Crystal record: Sn4SeSTe2 (P4/mmm)

Sn4SeSTe2 was built from Pb2SeTe (P4/mmm; itself made from PbTe by substitution) by replacing 50% of the Se by S in an ordered pattern, then replacing Pb by Sn.

We optimised the atoms and lattice with plane-wave r2SCAN in our DFT code, keeping the symmetry. For comparison we relaxed it with PBEsol (VASP) and the machine-learned potential PET-OMat-S.

Computing times, on virtual CPUs of a shared Intel Xeon (Granite Rapids) server
Method | k-points | One run
r2SCAN (our DFT code) | 6×6×6 | 3.2 min on 1 CPU
r2SCAN (VASP) | 6×6×6 | not given
PBEsol (VASP) | 6×6×6 | not given
r2SCAN+rVV10 (our DFT code) | 6×6×6 | 2.8 min on 1 CPU
PET-OMat-S | n/a | under 1 s on 1 CPU
One run is the wall time to compute the 8-atom cell from scratch, at fixed geometry with those k-points, plus any analysis of its bands, orbitals and charges, which differs between methods.

A machine-learned potential finds that this structure, once disturbed, distorts and gains at least 39 meV per atom. The formation energy's elemental references include the S8 molecule.

data_Sn4SeSTe2
_symmetry_space_group_name_H-M 'P4/mmm'
_symmetry_Int_Tables_number 123
_cell_length_a 6.165
_cell_length_b 6.165
_cell_length_c 6.172
_cell_angle_alpha 90
_cell_angle_beta 90
_cell_angle_gamma 90
loop_
_atom_site_label
_atom_site_fract_x
_atom_site_fract_y
_atom_site_fract_z
S1 0 0 0.5
Se1 0.5 0.5 0.5
Te1 0 0.5 0
Sn1 0 0.5 0.5
Sn2 0 0 0
Sn3 0.5 0.5 0

Property | Method and value
Formation energy (eV/atom) | r2SCAN gives −0.272, PBEsol gives −0.307, PET-OMat-S gives −0.306
Volume per atom (Å³) | r2SCAN gives 29.32, PBEsol gives 28.27, PET-OMat-S gives 29.84
Bulk modulus (GPa) | PET-OMat-S gives 50

It has no band gap in r2SCAN.

At 0 K, PET-OMat-S finds it unstable, with imaginary vibration at the zone centre (down to 117i cm⁻¹).